Relaxed structures: BaCdF4

In BaCdF4, every Cd atom was replaced by Mg, Zn or Hg. Each began in the structure of BaCdF4, and the atoms and the lattice relaxed within its symmetry.

BaHgF4 (R-3m), held on the lattice of BaCdF4, relaxed in PBEsol (Quantum ESPRESSO):
{"group": "R-3m", "cell": {"a": 4.13, "c": 19.727}, "sites": [["Ba", "3b", 0, 0, 0.5], ["F", "6c", 0, 0, 0.1176], ["F", "6c", 0, 0, 0.3669], ["Hg", "3a", 0, 0, 0]]}
